Relaxed structures: Te

In pure Te, every Te atom was replaced by S or Se. Each began in the structure of Te, and the atoms and the lattice relaxed within its symmetry.

Te (Pm-3m), relaxed in WC (GPAW):
{"group": "Pm-3m", "cell": {"a": 3.147}, "sites": [["Te", "1b", 0.5, 0.5, 0.5]]}

Te (Pm-3m), relaxed in vdW-DF3-opt1 (Quantum ESPRESSO):
{"group": "Pm-3m", "cell": {"a": 3.173}, "sites": [["Te", "1b", 0.5, 0.5, 0.5]]}

Te (Pm-3m), relaxed in HISS (our DFT code):
{"group": "Pm-3m", "cell": {"a": 3.151}, "sites": [["Te", "1b", 0.5, 0.5, 0.5]]}

Te (Pm-3m), relaxed in LDA (SIESTA):
{"group": "Pm-3m", "cell": {"a": 3.15}, "sites": [["Te", "1b", 0.5, 0.5, 0.5]]}

S (Pm-3m), relaxed in PBEsol (our DFT code):
{"group": "Pm-3m", "cell": {"a": 2.541}, "sites": [["S", "1b", 0.5, 0.5, 0.5]]}

S (Pm-3m), relaxed in vdW-DF3-opt1 (Quantum ESPRESSO):
{"group": "Pm-3m", "cell": {"a": 2.568}, "sites": [["S", "1b", 0.5, 0.5, 0.5]]}

S (Pm-3m), relaxed in HSE06 (our DFT code):
{"group": "Pm-3m", "cell": {"a": 2.544}, "sites": [["S", "1b", 0.5, 0.5, 0.5]]}

S (Pm-3m), relaxed in HISS (our DFT code):
{"group": "Pm-3m", "cell": {"a": 2.531}, "sites": [["S", "1b", 0.5, 0.5, 0.5]]}

S (Pm-3m), relaxed in LDA (SIESTA):
{"group": "Pm-3m", "cell": {"a": 2.539}, "sites": [["S", "1b", 0.5, 0.5, 0.5]]}

Se (Pm-3m), relaxed in WC (GPAW):
{"group": "Pm-3m", "cell": {"a": 2.789}, "sites": [["Se", "1b", 0.5, 0.5, 0.5]]}

Se (Pm-3m), relaxed in vdW-DF3-opt1 (Quantum ESPRESSO):
{"group": "Pm-3m", "cell": {"a": 2.794}, "sites": [["Se", "1b", 0.5, 0.5, 0.5]]}

Se (Pm-3m), relaxed in HSE06 (our DFT code):
{"group": "Pm-3m", "cell": {"a": 2.793}, "sites": [["Se", "1b", 0.5, 0.5, 0.5]]}

Se (Pm-3m), relaxed in HISS (our DFT code):
{"group": "Pm-3m", "cell": {"a": 2.781}, "sites": [["Se", "1b", 0.5, 0.5, 0.5]]}

Se (Pm-3m), relaxed in LDA (SIESTA):
{"group": "Pm-3m", "cell": {"a": 2.805}, "sites": [["Se", "1b", 0.5, 0.5, 0.5]]}
